Relaxed structures: LiMgSc8Ag2Zn4

In LiMgSc8Ag2Zn4, every Ag atom was replaced by Cu, Cd or Au. Each began in the structure of LiMgSc8Ag2Zn4, and the atoms and the lattice relaxed within its symmetry.

LiMgSc8Cu2Zn4 (P2/m), relaxed in PBEsol (VASP):
{"group": "P2/m", "cell": {"a": 8.128, "b": 4.702, "c": 8.143, "beta": 109.53}, "sites": [["Cu", "1e", 0.5, 0.5, 0], ["Cu", "1g", 0.5, 0, 0.5], ["Li", "1a", 0, 0, 0], ["Mg", "1f", 0, 0.5, 0.5], ["Sc", "2m", 0.1463, 0, 0.3757], ["Sc", "2m", 0.3893, 0, 0.128], ["Sc", "2n", 0.1444, 0.5, 0.8874], ["Sc", "2n", 0.3936, 0.5, 0.633], ["Zn", "2m", 0.2293, 0, 0.741], ["Zn", "2n", 0.2326, 0.5, 0.2464]]}

LiMgSc8Cd2Zn4 (P2/m), relaxed in PBEsol (VASP):
{"group": "P2/m", "cell": {"a": 8.313, "b": 4.786, "c": 8.35, "beta": 109.66}, "sites": [["Cd", "1f", 0, 0.5, 0.5], ["Cd", "1g", 0.5, 0, 0.5], ["Li", "1a", 0, 0, 0], ["Mg", "1e", 0.5, 0.5, 0], ["Sc", "2m", 0.1214, 0, 0.3695], ["Sc", "2m", 0.3677, 0, 0.1254], ["Sc", "2n", 0.1188, 0.5, 0.8758], ["Sc", "2n", 0.3729, 0.5, 0.6233], ["Zn", "2m", 0.2569, 0, 0.764], ["Zn", "2n", 0.248, 0.5, 0.2388]]}

LiMgSc8Au2Zn4 (P2/m), relaxed in PBEsol (VASP):
{"group": "P2/m", "cell": {"a": 8.222, "b": 4.74, "c": 8.247, "beta": 109.47}, "sites": [["Au", "1f", 0, 0.5, 0.5], ["Au", "1g", 0.5, 0, 0.5], ["Li", "1a", 0, 0, 0], ["Mg", "1e", 0.5, 0.5, 0], ["Sc", "2m", 0.1248, 0, 0.3804], ["Sc", "2m", 0.3729, 0, 0.1387], ["Sc", "2n", 0.1152, 0.5, 0.8632], ["Sc", "2n", 0.3697, 0.5, 0.6143], ["Zn", "2m", 0.2609, 0, 0.7771], ["Zn", "2n", 0.2437, 0.5, 0.2267]]}
